Tetragonal CaRuCoSi2 from first principles

This crystal was modelled from CaRuPtSi2 (I-4m2) by replacing Pt by Co.

We optimised the atoms and lattice with plane-wave r2SCAN in our DFT code, keeping the symmetry. For comparison we relaxed it with the hybrid HSE06 (our DFT code).

Computing times, on virtual CPUs of a shared Intel Xeon server
Method | k-points | One run
r2SCAN (our DFT code) | 10×10×10 | 2.4 min on 1 CPU
LAK (VASP) | 10×10×10 | not given
HSE06 (our DFT code) | 8×8×8 | 1.8 min on 4 CPUs
One run is the wall time to compute the 5-atom cell from scratch, at fixed geometry with those k-points, plus any analysis of its bands, orbitals and charges, which differs between methods.

The properties listed below are for a state with no moment on Co. The plasma energy is the unscreened one, from the bands' slopes on the Fermi surface, which was sampled on a fine grid of its own, and not on the k-mesh. It is not the plasmon's energy, which is shifted by transitions between bands. Among metals that have been measured, Drude fits to optical data mostly come within 10% of such values for simple and noble metals. They are up to about 40% lower for transition metals and their compounds, and lower still for strongly correlated ones. The mean over directions is a root mean square. The resistivity is only the part that phonons cause in a perfect, ordered crystal, by the Boltzmann equation with harmonic phonons and no thermal expansion. In tests, half of 74 compounds measured 1.1 to 2 times r2SCAN's value, or 1.2 to 2.1 times PBEsol's, in part from their defects. A quarter measured more, carbides often several times as much, and a few about a third less than was computed. The mean over directions is the inverse of the mean conductivity, and is near a polycrystal's value. HSE06 tends to make a metal's bands too wide and its moments too large, so a GGA is often nearer to measurement.

{"space_group": "I-4m2 (No. 119)", "abc_angstrom": [4.027, 4.027, 9.807], "angles": [90, 90, 90], "sites": [["Si", "4e", 0, 0, 0.366], ["Ca", "2a", 0, 0, 0], ["Ru", "2d", 0.5, 0, 0.25], ["Co", "2c", 0, 0.5, 0.25]]}

At 0 K, r2SCAN finds no imaginary vibration in a supercell of 320 atoms.

Property | r2SCAN | HSE06
Formation energy (eV/atom) | −0.662 | −0.614
Volume per atom (Å³) | 15.91 | 15.82
Resistivity from phonons at 300 K (mean over directions), in μΩ cm | 24.2 | n/a
Drude plasma energy (mean over directions), in eV | 3.88 | n/a

It has no band gap in r2SCAN. It has none in HSE06 either.